Monoclinic Li3Cr2Fe2O8 from first principles

The starting structure is Materials Project mp-755011.

Method
VASP relaxed the atoms and the lattice in PBE+U, with PBE PAW potentials (Li_sv, O, Cr_pv, Fe_pv), a 520 eV cutoff, Gaussian smearing of 0.05 eV, U = 3.7 eV on Cr d, U = 5.3 eV on Fe d and 5×5×5 k-points along the computed cell's own vectors. r2SCAN was run once at that geometry, with no U, from the same starting spins. Its potential for Cr has the 3p shell in the core. The spins are collinear and spin–orbit coupling is left out, so no moment has an orbital part. An atom's moment is the part within a sphere round it, so the atoms' moments needn't add up to the cell's. In a test, such moments on V to Ni lay typically 0.2 to 0.4 μB from measured ordered moments. In a test, a search of spin orders like the one below ended with antiparallel spins for three in four known antiferromagnets, and with parallel ones for seven in eight ferromagnets.

Computing times, on virtual CPUs of a shared server
Method | k-points | Work | Runs | Total CPU time
PBE+U (VASP) | 5×5×5 | 1 cell of 15 atoms, relaxed | 7 | 2.8 h
r2SCAN (VASP) | 5×5×5 | 1 cell of 15 atoms, fixed geometry | 1 | 57 min
A total includes any relaxation, mostly from another method's geometry, and further runs for band edges, spin states, other properties or references, whose cells and meshes can differ.

The PBE+U formation energy is against the pure elements, each relaxed by the same method but with no U on Cr or Fe. It includes the fitted corrections of Wang et al. (2021) that the Materials Project uses: −0.687 eV for each O, −1.999 eV for each Cr and −2.256 eV for each Fe. In a test on known compounds, such values lay typically 0.05 eV per atom from measured enthalpies, and over 0.18 in one case of ten. It doesn't show whether the crystal is stable against other compounds.

Structure
The crystal is monoclinic, C2/m (No. 12), with a = 10.257 Å, b = 5.972 Å, c = 5.940 Å, β = 125.1°. These and the sites are of the conventional cell, and the computed one has 15 atoms.

Element | Site | Position | Spin moment in PBE+U (μB) | Spin moment in r2SCAN (μB)
Li | 4e | 1/4, 1/4, 0 | 0.00 | 0.00
Li | 2d | 0, 1/2, 1/2 | 0.00 | 0.00
O | 8j | 0.0065, 0.2226, 0.2664 | 0.07 | 0.11
O | 4i | 0.2304, 0, 0.7186 | 0.16 | 0.21
O | 4i | 0.2429, 0, 0.2586 | 0.17 | 0.19
Cr | 2c | 0, 0, 1/2 | 2.14 | 2.30
Cr | 2a | 0, 0, 0 | 2.95 | 2.84
Fe | 4f | 1/4, 1/4, 1/2 | 4.29 | 4.09

Results
Net spin moment of the 15-atom cell: PBE+U gives 15.00 μB, r2SCAN gives 15.01 μB
Formation energy: PBE+U gives −2.072 eV/atom
Volume: PBE+U gives 9.92 Å³ per atom

In PBE+U the state given has parallel spins, and a gap at the computed k-points. Its spins started with sizes of 4 μB on Cr and 5 μB on Fe. The crystal was first relaxed from a start with parallel spins, and two other patterns of signs were then tried at that geometry. The first state is the one given. The nearest other had antiparallel spins that don't cancel, with a net moment of 5.00 μB for this cell, and lay 60 meV per atom of Cr or Fe above it. An order that wasn't tried may lie lower. The relaxation kept the symmetry of the atoms and their starting spins. Any distortions of under 0.02 Å were then averaged out.